Cubic LaScGa2 from first principles

LaScGa2 was modelled from LaScZn2 (Fm-3m) by replacing Zn by Ga.

How was it computed?
Our DFT code relaxed the cell in r2SCAN, with our DFT code's soft PAW datasets, plane waves to 500 eV, Gaussian smearing of 0.1 eV. A copy was also relaxed with PBEsol (our DFT code).

Computing times, on virtual CPUs of a shared AMD EPYC server
Method | k-points | One run
r2SCAN (our DFT code) | 9×9×9 | 17 s on 1 CPU
PBEsol (our DFT code) | 9×9×9 | 14 s on 1 CPU
TPSS (VASP) | 9×9×9 | not given
HSE06 (our DFT code) | 7×7×7 | 44 s on 2 CPUs
HISS (our DFT code) | 7×7×7 | 42 s on 2 CPUs
One run is the wall time to compute the 4-atom cell from scratch, at fixed geometry with those k-points, plus any analysis of its bands, orbitals and charges, which differs between methods.

The plasma energy is the unscreened one, from the bands' slopes on the Fermi surface, which was sampled on a fine grid of its own, and not on the k-mesh. It is not the plasmon's energy, which is shifted by transitions between bands. Among metals that have been measured, Drude fits to optical data mostly come within 10% of such values for simple and noble metals. They are up to about 40% lower for transition metals and their compounds, and lower still for strongly correlated ones. The resistivity is only the part that phonons cause in a perfect, ordered crystal, by the Boltzmann equation with harmonic phonons and no thermal expansion. ABINIT's is scaled to our DFT code's PBEsol plasma energy. In tests, half of 74 compounds measured 1.1 to 2 times r2SCAN's value, or 1.2 to 2.1 times PBEsol's, in part from their defects. A quarter measured more, carbides often several times as much, and a few about a third less than was computed.

Where are the atoms?
{"space_group": "Fm-3m (No. 225)", "abc_angstrom": [7.147, 7.147, 7.147], "angles": [90, 90, 90], "sites": [["Sc", "4b", 0, 0, 0.5], ["Ga", "8c", 0.25, 0.25, 0.25], ["La", "4a", 0, 0, 0]]}

What does the calculation predict?
Method | Formation energy (eV/atom) | Volume per atom (Å³) | Resistivity from phonons at 300 K (mean over directions), in μΩ cm | Drude plasma energy (mean over directions), in eV
r2SCAN | −0.588 | 22.81 | 27.3 | 4.20
PBEsol | −0.562 | 21.96 | 26.2 | 4.02

It has no band gap in r2SCAN, and the states at the Fermi level are mainly Sc d, Ga p and La d. It has none in HSE06 or HISS either.

What is known of its stability?
At 0 K, r2SCAN finds no imaginary vibration in a supercell of 32 atoms.